Relaxed structures: La2H5

Films of La2H5 with (110) faces were cut to different thicknesses. Each has the bulk's composition, and bare surfaces. The in-plane lattice was held at the bulk's, and all atoms relaxed.

La2H5 (I41/amd), relaxed in PBEsol:
{"group": "I4_1/amd", "origin": 2, "cell": {"a": 5.509, "c": 11.234}, "sites": [["H", "4a", 0, 0.25, 0.875], ["H", "16f", 0.2319, 0, 0.5], ["La", "8e", 0, 0.25, 0.1205]]}

The (110) surface of La2H5 (I41/amd), 3.9 Å film, relaxed in PBEsol:
14
Lattice="6.835 0.0003 0 -2.3947 6.4018 0 0 0 15.0898" pbc="T T F"
H 5.578 0.776 6.372
H 3.389 2.487 6.372
H 0.924 4.164 6.677
H -1.186 5.5 6.677
La 3.343 0.116 6.825
La 5.624 3.147 6.825
H 1.066 1.631 6.854
H 4.483 1.631 8.236
La 6.761 0.116 8.265
La 2.206 3.146 8.265
H 4.341 4.165 8.413
H 2.231 5.5 8.413
H 2.16 0.776 8.718
H -0.028 2.486 8.718

The (110) surface of La2H5 (I41/amd), 5.8 Å film, relaxed in PBEsol:
21
Lattice="6.835 0.0003 0 -2.3947 6.4018 0 0 0 17.0376" pbc="T T F"
H 5.502 0.725 6.514
H 3.465 2.538 6.514
H 1.016 4.211 6.582
H -1.278 5.453 6.582
La 3.207 0.159 6.739
La -1.075 3.103 6.739
H 1.066 1.631 6.974
H 4.466 4.062 8.325
H 2.106 5.603 8.325
La 6.783 0.036 8.519
H 4.483 1.631 8.519
La 2.183 3.227 8.519
H 2.201 0.796 8.712
H -0.069 2.466 8.712
H 3.286 4.832 10.064
La 5.415 3.343 10.299
La 1.157 6.322 10.299
H 5.69 0.995 10.523
H 3.277 2.267 10.523
H 0.852 3.975 10.455
H -1.115 5.689 10.455

The (110) surface of La2H5 (I41/amd), 7.8 Å film, relaxed in PBEsol:
28
Lattice="6.835 0.0003 0 -2.3947 6.4018 0 0 0 18.9853" pbc="T T F"
H 5.514 0.744 6.448
H 3.453 2.519 6.448
H 0.983 4.203 6.605
H -1.246 5.461 6.605
La 3.254 0.146 6.747
La -1.122 3.117 6.747
H 1.066 1.631 6.917
La 6.783 0.067 8.427
H 4.483 1.631 8.434
La 2.184 3.195 8.427
H 4.479 4.06 8.434
H 2.093 5.605 8.434
H 2.215 0.764 8.662
H -0.083 2.498 8.662
H 1.018 3.965 10.324
H -1.281 5.699 10.324
H 5.677 0.859 10.552
H 3.29 2.404 10.552
La 5.586 3.268 10.559
H 3.286 4.832 10.552
La 0.987 6.396 10.559
H -0.131 4.832 12.069
La 2.057 3.347 12.238
La -2.32 6.317 12.238
H 2.181 1.002 12.38
H -0.049 2.261 12.38
H 4.316 3.945 12.537
H 2.256 5.72 12.537

The (110) surface of La2H5 (I41/amd), 9.7 Å film, relaxed in PBEsol:
35
Lattice="6.835 0.0003 0 -2.3947 6.4018 0 0 0 20.9331" pbc="T T F"
H 5.51 0.728 6.478
H 3.457 2.534 6.478
H 0.991 4.213 6.591
H -1.254 5.451 6.591
La 3.233 0.156 6.747
La -1.101 3.106 6.747
H 1.066 1.631 6.945
H 4.461 4.063 8.39
H 2.111 5.601 8.39
La 6.788 0.052 8.472
H 4.483 1.631 8.458
La 2.179 3.211 8.472
H 2.197 0.791 8.679
H -0.065 2.471 8.679
H 1 3.941 10.438
H -1.263 5.723 10.438
H 5.714 0.884 10.495
H 3.253 2.379 10.495
La 5.523 3.281 10.467
H 3.286 4.832 10.467
La 1.049 6.384 10.467
H 2.249 0.866 12.254
H -0.117 2.396 12.254
La 6.812 0.036 12.461
La 2.155 3.227 12.461
H 4.418 4.001 12.543
H -0.131 4.832 12.475
H 2.154 5.663 12.543
H 1.066 1.631 13.988
La 3.207 0.118 14.186
La -1.075 3.144 14.186
H 5.456 0.797 14.343
H 3.511 2.466 14.343
H 1.074 4.187 14.455
H -1.337 5.477 14.455
